Computed properties of CrCo5 (P4/mmm)

CrCo5 was modelled from CrNi5 (P4/mmm) by replacing Ni by Co.

How was it computed?
VASP relaxed the cell in PBEsol, with PBE PAW potentials (Cr_pv, Co), a 500 eV cutoff, Gaussian smearing of 0.1 eV. That geometry also served for mBEEF (VASP). A copy was also relaxed with the machine-learned potential MACE-MPA-0 and r2SCAN (VASP).

Computing times, on virtual CPUs of a shared Intel Xeon server
Method | k-points | One run
PBEsol (VASP) | 16×16×4 | not given
r2SCAN (VASP) | 16×16×4 | not given
mBEEF (VASP) | 16×16×4 | not given
RPA@PBEsol (VASP) | n/a | not given
MACE-MPA-0 | n/a | under 1 s on 1 CPU
PBEsol+DMFT (w2dynamics) | 20×20×4 | 8.6 min on 16 CPUs
One run is the wall time to compute the 6-atom cell from scratch, at fixed geometry with those k-points, plus any analysis of its bands, orbitals and charges, which differs between methods. The RPA's time for a cell covers about twenty starts of its program, on the primitive cell and several k-meshes, which count as one run. DMFT's k-points and times are for primitive cells, which can have fewer atoms, and one run covers its bands and all the iterations of its loop.

mBEEF is a meta-GGA that was fitted to molecules, solids and adsorption together. The density of states is a broadened average over interpolated bands, and can be 20% or more from the value at the Fermi level itself. Bulk CrCo5 was computed with parallel spins. At its relaxed geometry under PBEsol, one antiparallel start ends about 80 meV per magnetic atom higher, and no other order was tried.

Where are the atoms?
The crystal is tetragonal (P4/mmm). Its primitive cell in POSCAR format:
CrCo5
1.0
2.44 0 0
0 2.44 0
0 0 10.4276
Cr Co
1 5
Direct
0 0 0
0.5 0.5 0.5
0 0 0.3334
0 0 0.6666
0.5 0.5 0.1682
0.5 0.5 0.8318

What does the calculation predict?
Formation energy (eV/atom): PBEsol gives 0.050, MACE-MPA-0 gives 0.055
Spin moment per atom (μB): PBEsol gives 1.01, r2SCAN gives 1.47, mBEEF gives 1.33
Volume per atom (Å³): PBEsol gives 10.35, MACE-MPA-0 gives 10.83
Bulk modulus (GPa): MACE-MPA-0 gives 211
Density of states at E_F (states/eV per atom): PBEsol gives 1.36, r2SCAN gives 0.82, mBEEF gives 0.68

It has no band gap in PBEsol, and the states at the Fermi level are mainly Co d. Dynamical mean-field theory (PBEsol+DMFT in w2dynamics; U = 7.3 eV and J = 0.88 eV on Co d; U = 4.5 eV and J = 0.7 eV on Cr d) describes the paramagnet at 600 K. Such results depend on U and J. The paramagnet is a Fermi liquid. It has a mass enhancement of 1.9 and no large unscreened d moment.

What is known of its stability?
At 0 K, MACE-MPA-0 finds no imaginary vibration at the zone centre. In PBEsol it is unstable against its elements. The RPA's numerical error is about 5 meV per atom in a crystal with a clear gap and 15 in one without (40 in a magnetic metal), or at times three times that, so it doesn't resolve smaller differences. Its formation energies count from magnetic elements whose own energies can be 0.1 to 0.2 eV per atom off. In RPA@PBEsol (VASP), at the PBEsol geometry and so with some strain energy, this crystal's formation energy from the elements is 0.104 eV/atom.